Monoclinic AgIn2Sb from first principles

AgIn2Sb was built from AgIn2Sn (Cm; itself made from In by substitution) by replacing Sn by Sb.

How was it computed?
Our DFT code relaxed the cell in PBEsol, with our DFT code's soft PAW datasets, plane waves to 420 eV, Gaussian smearing of 0.1 eV. A copy was also relaxed with the machine-learned potential PET-OMAD-S.

Computing times, on virtual CPUs of a shared AMD EPYC server
Method | k-points | One run
PBEsol (our DFT code) | 13×13×4 | 69 s on 1 CPU
HSE06 (our DFT code) | 11×11×3 | 1.9 min on 4 CPUs
HISS (our DFT code) | 11×11×3 | 2.4 min on 4 CPUs
PET-OMAD-S | n/a | under 1 s on 1 CPU
One run is the wall time to compute the 4-atom cell from scratch, at fixed geometry with those k-points, plus any analysis of its bands, orbitals and charges, which differs between methods.

A machine-learned potential finds that this structure, once disturbed, distorts and gains at least 34 meV per atom. The plasma energy is the unscreened one, from the bands' slopes on the Fermi surface, which was sampled on a fine grid of its own, and not on the k-mesh. It is not the plasmon's energy, which is shifted by transitions between bands. Among metals that have been measured, Drude fits to optical data mostly come within 10% of such values for simple and noble metals. They are up to about 40% lower for transition metals and their compounds, and lower still for strongly correlated ones. The mean over directions is a root mean square. The product ρλ of resistivity and mean free path follows from the Fermi surface alone, which was sampled on a fine grid of its own, and not on the k-mesh. It assumes one mean free path λ for all electrons, and gives neither ρ nor λ by itself. The smaller it is, the less resistivity a thin film's or wire's surfaces add. As a guide to real films it is rough: among metals that have been measured, fits to resistivity against thickness match it for some, and are larger for most, at times tenfold. The mean over directions is a harmonic one.

Where are the atoms?
{"space_group": "Cm (No. 8)", "abc_angstrom": [5.66, 3.149, 10.56], "angles": [90, 92.07, 90], "sites": [["Ag", "2a", 0.0335, 0, 0.0073], ["In", "2a", 0.3892, 0, 0.4854], ["In", "2a", 0.7157, 0, 0.2244], ["Sb", "2a", 0.3616, 0, 0.7828]]}

What is known of its stability?
At 0 K, PBEsol finds almost no stiffness against one strain. In PBEsol it is unstable against its elements.

What does the calculation predict?
Formation energy (eV/atom): PBEsol gives 0.070, PET-OMAD-S gives 0.075
Volume per atom (Å³): PBEsol gives 23.51, PET-OMAD-S gives 23.58
Drude plasma energy (mean over directions), in eV: PBEsol gives 7.75
Resistivity times mean free path, ρλ (mean over directions), in 10⁻¹⁶ Ω m²: PBEsol gives 9.78

It has no band gap in PBEsol, and the states at the Fermi level are mainly Sb p and In p. It has none in HSE06 or HISS either. BEEF-vdW in the program VASP disagrees on the volume per atom, giving 26.09 Å³. r2SCAN in our DFT code has no result, as its relaxation didn't settle in 14 steps.